Computed properties of RuCoPdSi6 (P3m1)

This crystal was modelled from RuCoNiSi6 (P3m1; itself made from NiSi2 by substitution) by replacing Ni by Pd.

Method
Structure relaxed by PBE in our DFT code. Relaxed separately: the machine-learned potential PET-OMat-S.

Computing times, on virtual CPUs of a shared Intel Xeon (Granite Rapids) server
Method | k-points | One run
PBE (our DFT code) | 9×9×3 | 69 s on 1 CPU
r2SCAN (VASP) | 9×9×3 | not given
PET-OMat-S | n/a | under 1 s on 1 CPU
One run is the wall time to compute the 9-atom cell from scratch, at fixed geometry with those k-points, plus any analysis of its bands, orbitals and charges, which differs between methods.

A machine-learned potential finds that this structure, once disturbed, distorts and gains at least 9 meV per atom. The density of states is a broadened average over interpolated bands, and can be 20% or more from the value at the Fermi level itself. The properties listed below are for a state with no moment on Co.

Properties
Formation energy (eV/atom): PBE gives −0.322, PET-OMat-S gives −0.325
Volume per atom (Å³): PBE gives 14.69, PET-OMat-S gives 14.71
Bulk modulus (GPa): PET-OMat-S gives 147
Density of states at E_F (states/eV per atom): PBE gives 0.33

It has no band gap in PBE.

Stability
At 0 K, PET-OMat-S finds it unstable, with imaginary vibration in a supercell of 36 atoms (down to 110i cm⁻¹).

Structure
The crystal is trigonal (P3m1). Its primitive cell in JSON:
{"lattice_angstrom": [[3.3125, 1.9125, 0.0], [-3.3125, 1.9125, 0.0], [0.0, 0.0, 10.4384]], "species": ["Si", "Si", "Si", "Si", "Si", "Si", "Co", "Pd", "Ru"], "fractional": [[0.6667, 0.3333, 0.1178], [0.0, 0.0, 0.2604], [0.3333, 0.6667, 0.4181], [0.6667, 0.3333, 0.5532], [0.0, 0.0, 0.7578], [0.3333, 0.6667, 0.8932], [0.6667, 0.3333, 0.3331], [0.0, 0.0, 0.0066], [0.3333, 0.6667, 0.6599]]}